Relaxed structures: IrIn3

Films of IrIn3 were cut with (001) or (010) faces. Each has the bulk's composition, and bare surfaces. The in-plane lattice was held at the bulk's, and all atoms relaxed.

IrIn3 (Cmcm), relaxed in PBEsol:
{"group": "Cmcm", "cell": {"a": 3.939, "b": 9.606, "c": 8.667}, "sites": [["In", "4c", 0, 0.0585, 0.25], ["In", "8f", 0, 0.3563, 0.0494], ["Ir", "4c", 0, 0.2301, 0.75]]}

IrIn3 (Cmcm), relaxed in r2SCAN+D3(BJ)-ATM:
{"group": "Cmcm", "cell": {"a": 3.968, "b": 9.603, "c": 8.684}, "sites": [["In", "4c", 0, 0.0589, 0.25], ["In", "8f", 0, 0.3557, 0.0495], ["Ir", "4c", 0, 0.2293, 0.75]]}

The (001) surface of IrIn3 (Cmcm), 8.7 Å film, relaxed in r2SCAN:
8
Lattice="5.2094 -0.026 0 -1.5068 3.6906 0 0 0 20.8229" pbc="T T F"
In 0.825 2.49 6.58
In 3.292 3.497 8.105
Ir 2.169 0.885 8.322
In 0.505 2.359 9.943
In 3.197 1.305 10.88
Ir 1.534 2.779 12.501
In 0.41 0.167 12.718
In 2.877 1.175 14.243

The (001) surface of IrIn3 (Cmcm), 8.7 Å film, relaxed in PBEsol:
8
Lattice="5.191 -0.0082 0 -1.4892 3.6473 0 0 0 20.8229" pbc="T T F"
In 0.786 2.448 6.604
In 3.284 3.468 8.12
Ir 2.171 0.886 8.325
In 0.505 2.334 9.952
In 3.197 1.305 10.871
Ir 1.531 2.753 12.498
In 0.418 0.171 12.703
In 2.916 1.191 14.219

The (001) surface of IrIn3 (Cmcm), 8.7 Å film, relaxed in r2SCAN+D3(BJ)-ATM:
8
Lattice="5.1945 -0.0227 0 -1.5003 3.6745 0 0 0 20.8229" pbc="T T F"
In 0.821 2.479 6.579
In 3.288 3.486 8.11
Ir 2.169 0.886 8.324
In 0.503 2.349 9.943
In 3.191 1.303 10.88
Ir 1.525 2.766 12.499
In 0.407 0.166 12.713
In 2.873 1.173 14.244

The (010) surface of IrIn3 (Cmcm), 9.6 Å film, relaxed in r2SCAN:
16
Lattice="8.7162 0 0 0 3.9864 0 0 0 21.4913" pbc="T T F"
In 6.537 0 6.515
In 0.547 1.993 7.325
In 3.811 1.993 7.325
Ir 2.179 0 8.246
Ir 6.537 1.993 8.478
In 4.806 0 9.349
In 8.269 0 9.349
In 2.179 1.993 10.236
In 6.537 1.993 11.255
In 0.448 0 12.142
In 3.911 0 12.142
Ir 2.179 1.993 13.013
Ir 6.537 0 13.245
In 4.905 1.993 14.166
In 8.169 1.993 14.166
In 2.179 0 14.977

The (010) surface of IrIn3 (Cmcm), 9.6 Å film, relaxed in PBEsol:
16
Lattice="8.6663 0 0 0 3.9396 0 0 0 21.4913" pbc="T T F"
In 6.5 0 6.54
In 0.526 1.97 7.301
In 3.807 1.97 7.301
Ir 2.167 0 8.228
Ir 6.5 1.97 8.496
In 4.767 0 9.362
In 8.232 0 9.362
In 2.167 1.97 10.218
In 6.5 1.97 11.273
In 0.434 0 12.129
In 3.899 0 12.129
Ir 2.167 1.97 12.995
Ir 6.5 0 13.263
In 4.859 1.97 14.19
In 8.14 1.97 14.19
In 2.167 0 14.952

The (010) surface of IrIn3 (Cmcm), 9.6 Å film, relaxed in r2SCAN+D3(BJ)-ATM:
16
Lattice="8.6832 0 0 0 3.969 0 0 0 21.4913" pbc="T T F"
In 6.512 0 6.515
In 0.539 1.984 7.321
In 3.803 1.984 7.321
Ir 2.171 0 8.245
Ir 6.512 1.984 8.483
In 4.785 0 9.356
In 8.24 0 9.356
In 2.171 1.984 10.234
In 6.512 1.984 11.257
In 0.443 0 12.135
In 3.898 0 12.135
Ir 2.171 1.984 13.009
Ir 6.512 0 13.246
In 4.88 1.984 14.17
In 8.144 1.984 14.17
In 2.171 0 14.977
